TiCoNi2Si8 (Cmmm)

The starting structure is that of NiSi2 (Fm-3m), with 1/4 of the Ni replaced by Ti and 1/4 of the Ni replaced by Co in one ordered arrangement.

How was it computed?
VASP relaxed the cell in PBEsol, with PBE PAW potentials (Si, Ti_sv, Co, Ni), a 450 eV cutoff, Gaussian smearing of 0.1 eV. A copy was also relaxed with the machine-learned potential PET-OMat-S.

Computing times, on virtual CPUs of a shared server
Method | k-points | One run
PBEsol (VASP) | 5×5×9 | 2.7 min on 2 CPUs
r2SCAN (VASP) | 5×5×9 | 8.4 min on 4 CPUs
PET-OMat-S | n/a | under 1 s on 1 CPU
One run is the wall time to compute the 12-atom cell from scratch, at fixed geometry with those k-points, plus any analysis of its bands, orbitals and charges, which differs between methods.

A machine-learned potential finds that this structure, once disturbed, distorts and gains at least 47 meV per atom. The density of states is a broadened average over interpolated bands, and can be 20% or more from the value at the Fermi level itself. The properties listed below are for a state with no moment on Co or Ni.

What does the calculation predict?
Method | Formation energy (eV/atom) | Volume per atom (Å³) | Bulk modulus (GPa) | Density of states within 0.4 eV of E_F (states/eV per atom)
PBEsol | −0.346 | 13.76 | n/a | 0.38
PET-OMat-S | −0.253 | 14.16 | 132 | n/a

It has no band gap in PBEsol.

What is known of its stability?
At 0 K, PET-OMat-S finds it unstable, with imaginary vibration at the zone centre (down to 127i cm⁻¹).

Where are the atoms?
The crystal is orthorhombic (Cmmm). Its primitive cell in JSON:
{"lattice_angstrom": [[3.607, -6.193, 0.0], [3.607, 6.193, 0.0], [0.0, 0.0, 3.6958]], "species": ["Si", "Si", "Si", "Si", "Si", "Si", "Si", "Si", "Ti", "Co", "Ni", "Ni"], "fractional": [[0.8782, 0.1218, 0.5], [0.6373, 0.3627, 0.5], [0.895, 0.6212, 0.0], [0.6212, 0.895, 0.0], [0.3788, 0.105, 0.0], [0.105, 0.3788, 0.0], [0.3627, 0.6373, 0.5], [0.1218, 0.8782, 0.5], [0.5, 0.5, 0.0], [0.0, 0.0, 0.0], [0.0, 0.5, 0.5], [0.5, 0.0, 0.5]]}